Monoclinic BaNaSi4 from first principles

This crystal was modelled from BaSrSi4 (P2/m; itself made from BaSi2 by substitution) by replacing Sr by Na.

Structure relaxed by PBEsol in the program VASP. Relaxed separately: the machine-learned potential PET-OMAD-S.

Computing times, on virtual CPUs of a shared server
Method | k-points | One run
PBEsol (VASP) | 7×9×5 | 74 s on 2 CPUs
PET-OMAD-S | n/a | under 1 s on 1 CPU
One run is the wall time to compute the 6-atom cell from scratch, at fixed geometry with those k-points, plus any analysis of its bands, orbitals and charges, which differs between methods.

The density of states is a broadened average over interpolated bands, and can be 20% or more from the value at the Fermi level itself.

Property | Method and value
Formation energy (eV/atom) | PBEsol gives −0.178, PET-OMAD-S gives −0.198
Volume per atom (Å³) | PBEsol gives 23.48, PET-OMAD-S gives 23.30
Bulk modulus (GPa) | PET-OMAD-S gives 49
Density of states at E_F (states/eV per atom) | PBEsol gives 0.35

It has no band gap in PBEsol, and the states at the Fermi level are mainly Si p and Ba d.

At 0 K, PET-OMAD-S finds no imaginary vibration in a supercell of 48 atoms.

The crystal is monoclinic, P2/m (No. 10), with a = 5.335 Å, b = 3.959 Å, c = 6.678 Å, β = 92.8°. Its sites are Si 2n (0.404, 1/2, 0.156), 2m (0.544, 0, 0.328); Na 1a (0, 0, 0); Ba 1f (0, 1/2, 1/2).